Relaxed structures: MgCu2TiO4

Biaxial strain was applied to MgCu2TiO4 in the (100) plane. Positive strain is tensile. Indices refer to the conventional cell of the ordered crystal (C2/m). On the hexagonal axes of the simpler crystal in which Mg and Ti aren't told apart, (100) is of the type {0001}. The atoms and the rest of the lattice relaxed, so that the only stress is the imposed one.

MgCu2TiO4 (C2/m), +1% biaxial strain in the (100) plane, relaxed in PBE (VASP):
{"group": "C2/m", "cell": {"a": 11.571, "b": 3.091, "c": 5.385, "beta": 99.39}, "sites": [["Cu", "4i", 0.2471, 0, 0.2712], ["Mg", "2b", 0, 0.5, 0], ["O", "4i", 0.0858, 0, 0.2157], ["O", "4i", 0.0904, 0.5, 0.6824], ["Ti", "2c", 0, 0, 0.5]]}

MgCu2TiO4 (C2/m), +2% biaxial strain in the (100) plane, relaxed in PBE (VASP):
{"group": "C2/m", "cell": {"a": 11.528, "b": 3.122, "c": 5.438, "beta": 99.54}, "sites": [["Cu", "4i", 0.2469, 0, 0.2758], ["Mg", "2b", 0, 0.5, 0], ["O", "4i", 0.0849, 0, 0.2161], ["O", "4i", 0.0902, 0.5, 0.6809], ["Ti", "2c", 0, 0, 0.5]]}

MgCu2TiO4 (C2/m), +3% biaxial strain in the (100) plane, relaxed in PBE (VASP):
{"group": "C2/m", "cell": {"a": 11.486, "b": 3.153, "c": 5.491, "beta": 99.73}, "sites": [["Cu", "4i", 0.2465, 0, 0.28], ["Mg", "2b", 0, 0.5, 0], ["O", "4i", 0.0838, 0, 0.2166], ["O", "4i", 0.0901, 0.5, 0.6794], ["Ti", "2c", 0, 0, 0.5]]}

MgCu2TiO4 (C2/m), +3% biaxial strain in the (100) plane, other dimensions held, relaxed in PBE (VASP):
{"group": "C2/m", "cell": {"a": 11.625, "b": 3.153, "c": 5.491, "beta": 99.51}, "sites": [["Cu", "4i", 0.2466, 0, 0.2801], ["Mg", "2b", 0, 0.5, 0], ["O", "4i", 0.0845, 0, 0.2176], ["O", "4i", 0.0904, 0.5, 0.6786], ["Ti", "2c", 0, 0, 0.5]]}
